Cubic ZrRuCoAl from first principles

ZrRuCoAl was modelled from HfRuCoAl (F-43m) by replacing Hf by Zr.

Method
Structure relaxed by PBEsol in our DFT code. Relaxed separately: the machine-learned potential MACE-MPA-0, r2SCAN-L (VASP) and r2SCAN (our DFT code).

Computing times, on virtual CPUs of a shared AMD EPYC server
Method | k-points | One run
PBEsol (our DFT code) | 10×10×10 | 26 s on 1 CPU
r2SCAN-L (VASP) | 10×10×10 | not given
r2SCAN (our DFT code) | 10×10×10 | 26 s on 1 CPU
HISS (our DFT code) | 8×8×8 | 93 s on 2 CPUs
HSE06 (our DFT code) | 8×8×8 | 95 s on 2 CPUs
RPA@r2SCAN (VASP) | n/a | not given
MACE-MPA-0 | n/a | under 1 s on 1 CPU
PBEsol+DMFT (w2dynamics) | 18×18×18 | not given
One run is the wall time to compute the 4-atom cell from scratch, at fixed geometry with those k-points, plus any analysis of its bands, orbitals and charges, which differs between methods. The RPA's time for a cell covers about twenty starts of its program, on the primitive cell and several k-meshes, which count as one run. DMFT's k-points and times are for primitive cells, which can have fewer atoms, and one run covers its bands and all the iterations of its loop.

The properties listed below are for a state with no moment on Co. The Fermi velocity is from interpolated bands, which at times puts it 10 to 20% too low. r2SCAN-L is an orbital-free form of r2SCAN, which takes the density's Laplacian in place of the kinetic energy density. The density of states is a broadened average over interpolated bands, and can be 20% or more from the value at the Fermi level itself.

Structure
Cubic, F-43m (No. 216), with a = 6.115 Å
Al 4b (0, 0, 1/2)
Co 4c (1/4, 1/4, 1/4)
Ru 4d (1/4, 1/4, 3/4)
Zr 4a (0, 0, 0)

Stability
At 0 K, PBEsol finds no imaginary vibration at the zone centre. The RPA's numerical error is about 5 meV per atom in a crystal with a clear gap and 15 in one without, or at times three times that, so it doesn't resolve smaller differences. Its formation energies count from magnetic elements whose own energies can be 0.1 to 0.2 eV per atom off. In RPA@r2SCAN (VASP), at the PBEsol geometry and so with some strain energy, this crystal's formation energy from the elements is −0.614 eV/atom.

Properties
Formation energy (eV/atom): PBEsol gives −0.618, MACE-MPA-0 gives −0.587, r2SCAN-L gives −0.624, r2SCAN gives −0.630
Volume per atom (Å³): PBEsol gives 14.29, MACE-MPA-0 gives 14.80, r2SCAN-L gives 14.64, r2SCAN gives 14.52
Bulk modulus (GPa): PBEsol gives 195, MACE-MPA-0 gives 182, r2SCAN gives 193
Density of states at E_F (states/eV per atom): PBEsol gives 0.16, r2SCAN-L gives 0.11, r2SCAN gives 0.08
Shear modulus (GPa): PBEsol gives 98, MACE-MPA-0 gives 95, r2SCAN gives 108
Debye temperature from elasticity (K): PBEsol gives 476, MACE-MPA-0 gives 471, r2SCAN gives 500
Highest phonon at Γ (cm⁻¹): PBEsol gives 299, MACE-MPA-0 gives 296, r2SCAN gives 300
Mean Fermi velocity (10⁵ m/s): PBEsol gives 3.4

It has no band gap in PBEsol, and the states at the Fermi level are mainly Co d and Ru d. Dynamical mean-field theory (PBEsol+DMFT in w2dynamics; U = 7.3 eV and J = 0.88 eV on Co d; U = 4.7 eV and J = 0.62 eV on Ru d) describes the paramagnet at 600 K. Such results depend on U and J. The paramagnet is a Fermi liquid. It has a mass enhancement of 1.3 and no large unscreened d moment.